Relaxed structures: HgSe

In HgSe, a fraction x of the Hg atoms was replaced by Pb. Every composition used one cell of 8 atoms with 4 of these sites, and the atoms and the lattice relaxed.

HgSe (F-43m), relaxed in GAM (VASP):
{"group": "F-43m", "cell": {"a": 6.404}, "sites": [["Hg", "4a", 0, 0, 0], ["Se", "4c", 0.25, 0.25, 0.25]]}

HgSe (F-43m), relaxed in r2SCAN+rVV10+SOC (our DFT code):
{"group": "F-43m", "cell": {"a": 6.123}, "sites": [["Hg", "4a", 0, 0, 0], ["Se", "4c", 0.25, 0.25, 0.25]]}

Hg3PbSe4 (P-43m), relaxed in PBEsol (VASP):
{"group": "P-43m", "cell": {"a": 6.305}, "sites": [["Hg", "3c", 0, 0.5, 0.5], ["Pb", "1a", 0, 0, 0], ["Se", "4e", 0.2649, 0.2649, 0.2649]]}

Hg3PbSe4 (P-43m), relaxed in GAM (VASP):
{"group": "P-43m", "cell": {"a": 6.565}, "sites": [["Hg", "3c", 0, 0.5, 0.5], ["Pb", "1a", 0, 0, 0], ["Se", "4e", 0.2621, 0.2621, 0.2621]]}

Hg3PbSe4 (P-43m), relaxed in r2SCAN+rVV10+SOC (our DFT code):
{"group": "P-43m", "cell": {"a": 6.29}, "sites": [["Hg", "3c", 0, 0.5, 0.5], ["Pb", "1a", 0, 0, 0], ["Se", "4e", 0.266, 0.266, 0.266]]}

Hg3PbSe4 (P-43m), relaxed in HSE06 (our DFT code):
{"group": "P-43m", "cell": {"a": 6.348}, "sites": [["Hg", "3c", 0, 0.5, 0.5], ["Pb", "1a", 0, 0, 0], ["Se", "4e", 0.2655, 0.2655, 0.2655]]}

Hg3PbSe4 (P-43m), relaxed in LDA (CP2K):
{"group": "P-43m", "cell": {"a": 6.23}, "sites": [["Hg", "3c", 0, 0.5, 0.5], ["Pb", "1a", 0, 0, 0], ["Se", "4e", 0.2637, 0.2637, 0.2637]]}

HgPbSe2 (P-4m2), relaxed in r2SCAN (our DFT code):
{"group": "P-4m2", "cell": {"a": 4.567, "c": 6.624}, "sites": [["Hg", "1c", 0.5, 0.5, 0.5], ["Pb", "1a", 0, 0, 0], ["Se", "2g", 0, 0.5, 0.7177]]}

HgPbSe2 (P-4m2), relaxed in LDA (GPAW):
{"group": "P-4m2", "cell": {"a": 4.469, "c": 6.516}, "sites": [["Hg", "1c", 0.5, 0.5, 0.5], ["Pb", "1a", 0, 0, 0], ["Se", "2g", 0, 0.5, 0.7178]]}

HgPbSe2 (P-4m2), relaxed in GAM (VASP):
{"group": "P-4m2", "cell": {"a": 4.743, "c": 6.738}, "sites": [["Hg", "1c", 0.5, 0.5, 0.5], ["Pb", "1a", 0, 0, 0], ["Se", "2g", 0, 0.5, 0.7228]]}

HgPbSe2 (P-4m2), relaxed in r2SCAN+rVV10+SOC (our DFT code):
{"group": "P-4m2", "cell": {"a": 4.502, "c": 6.637}, "sites": [["Hg", "1c", 0.5, 0.5, 0.5], ["Pb", "1a", 0, 0, 0], ["Se", "2g", 0, 0.5, 0.7164]]}

HgPbSe2 (P-4m2), relaxed in N12-SX (VASP):
{"group": "P-4m2", "cell": {"a": 4.578, "c": 6.612}, "sites": [["Hg", "1c", 0.5, 0.5, 0.5], ["Pb", "1a", 0, 0, 0], ["Se", "2g", 0, 0.5, 0.7179]]}

HgPb3Se4 (P-43m), unstable to distortion according to a learned potential, relaxed in PBEsol (VASP):
{"group": "P-43m", "cell": {"a": 6.626}, "sites": [["Hg", "1a", 0, 0, 0], ["Pb", "3c", 0, 0.5, 0.5], ["Se", "4e", 0.2344, 0.2344, 0.2344]]}

HgPb3Se4 (P-43m), unstable to distortion according to a learned potential, relaxed in GAM (VASP):
{"group": "P-43m", "cell": {"a": 6.867}, "sites": [["Hg", "1a", 0, 0, 0], ["Pb", "3c", 0, 0.5, 0.5], ["Se", "4e", 0.2373, 0.2373, 0.2373]]}

HgPb3Se4 (P-43m), unstable to distortion according to a learned potential, relaxed in r2SCAN+rVV10+SOC (our DFT code):
{"group": "P-43m", "cell": {"a": 6.629}, "sites": [["Hg", "1a", 0, 0, 0], ["Pb", "3c", 0, 0.5, 0.5], ["Se", "4e", 0.2334, 0.2334, 0.2334]]}

HgPb3Se4 (P-43m), unstable to distortion according to a learned potential, relaxed in HSE06 (our DFT code):
{"group": "P-43m", "cell": {"a": 6.688}, "sites": [["Hg", "1a", 0, 0, 0], ["Pb", "3c", 0, 0.5, 0.5], ["Se", "4e", 0.2341, 0.2341, 0.2341]]}

HgPb3Se4 (P-43m), unstable to distortion according to a learned potential, relaxed in LDA (CP2K):
{"group": "P-43m", "cell": {"a": 6.525}, "sites": [["Hg", "1a", 0, 0, 0], ["Pb", "3c", 0, 0.5, 0.5], ["Se", "4e", 0.2355, 0.2355, 0.2355]]}

PbSe (F-43m), relaxed in r2SCAN (our DFT code):
{"group": "F-43m", "cell": {"a": 6.846}, "sites": [["Pb", "4a", 0, 0, 0], ["Se", "4c", 0.25, 0.25, 0.25]]}

PbSe (F-43m), relaxed in GAM (VASP):
{"group": "F-43m", "cell": {"a": 7.013}, "sites": [["Pb", "4a", 0, 0, 0], ["Se", "4c", 0.25, 0.25, 0.25]]}

PbSe (F-43m), relaxed in r2SCAN+rVV10+SOC (our DFT code):
{"group": "F-43m", "cell": {"a": 6.8}, "sites": [["Pb", "4a", 0, 0, 0], ["Se", "4c", 0.25, 0.25, 0.25]]}

PbSe (F-43m), relaxed in HSE06 (our DFT code):
{"group": "F-43m", "cell": {"a": 6.856}, "sites": [["Pb", "4a", 0, 0, 0], ["Se", "4c", 0.25, 0.25, 0.25]]}

PbSe (F-43m), relaxed in N12-SX (VASP):
{"group": "F-43m", "cell": {"a": 6.853}, "sites": [["Pb", "4a", 0, 0, 0], ["Se", "4c", 0.25, 0.25, 0.25]]}

PbSe (F-43m), relaxed in LDA (CP2K):
{"group": "F-43m", "cell": {"a": 6.669}, "sites": [["Pb", "4a", 0, 0, 0], ["Se", "4c", 0.25, 0.25, 0.25]]}
